Computed properties of Rb2KCu3P2 (R-3m)

Rb2KCu3P2 was built from Rb2KAg3Sb2 (R-3m) by replacing Ag by Cu, then replacing Sb by P.

Structure relaxed by HSE06 in the program VASP. Also run on that structure: r2SCAN+D3(BJ) (GPAW). Relaxed separately: r2SCAN (VASP) and the machine-learned potential MACE-MPA-0.

Computing times, on virtual CPUs of a shared AMD EPYC server
Method | k-points | One run
HSE06 (VASP) | 2×2×2 | not given
r2SCAN (VASP) | 5×5×5 | not given
r2SCAN+D3(BJ) (GPAW) | 5×5×5 | 9 min on 4 CPUs
HSE12 (VASP) | 3×3×3 | not given
MACE-MPA-0 | n/a | under 1 s on 1 CPU
One run is the wall time to compute the 8-atom cell from scratch, at fixed geometry with those k-points, plus any analysis of its bands, orbitals and charges, which differs between methods. Semilocal runs correct the energies, forces and stresses of HSE06 (VASP) for a coarse k-mesh, and a single run's time leaves them out.

The formation energy's elemental references include orthorhombic P. Optical values are for the mean permittivity over polarisations, from direct transitions, broadened by 0.1 eV or more, and lack excitons, local fields and phonons. They have a k-mesh of their own (8×8×8), which can leave them a few per cent off. For HSE06 they come from its own bands, often on a coarser mesh. The onset of absorption is not the band gap. In tests on known crystals, it was typically 23% too low in PBEsol and 8% too low in r2SCAN, but 9% too high with the hybrid HSE06. In tests on transparent crystals, the index at 589 nm was typically 11% too high in PBEsol and 6% too high in r2SCAN, and 3 or 4% off with the hybrid HSE06. In tests on known crystals, the index and extinction at 193 nm were typically 0.1 off, and at times 0.6. A method whose gap is too narrow can find absorption in a crystal that is really transparent at that wavelength. The HSE06 k-mesh is coarse, which can put its gap about 0.1 eV off.

The crystal is trigonal, R-3m (No. 166, hexagonal axes), with a = 5.956 Å, c = 20.129 Å. Its sites are K 3a (0, 0, 0); Rb 6c (0, 0, 0.4074); Cu 9d (0, 1/2, 1/2); P 6c (0, 0, 0.2388).

At 0 K, PBEsol in the program VASP finds no imaginary vibration at the zone centre, though MACE-MPA-0 finds almost no stiffness against one strain.

Property | Method and value
Band gap (eV) | HSE06 gives 2.13, r2SCAN gives 1.60, r2SCAN+D3(BJ) gives 1.60
Formation energy (eV/atom) | HSE06 gives −0.368, r2SCAN gives −0.374, MACE-MPA-0 gives −0.280
Volume per atom (Å³) | HSE06 gives 25.77, r2SCAN gives 25.18, MACE-MPA-0 gives 26.26
Onset of strong absorption (10 per μm), in eV | HSE06 gives 2.78, r2SCAN gives 2.06
Reflectance at 589 nm (%) | HSE06 gives 21.0, r2SCAN gives 34.8
Refractive index at 589 nm | HSE06 gives 2.69, r2SCAN gives 3.75
Extinction coefficient at 193 nm | HSE06 gives 1.22, r2SCAN gives 1.49

In HSE06 the gap is direct; the valence edge is mainly P p and Cu d.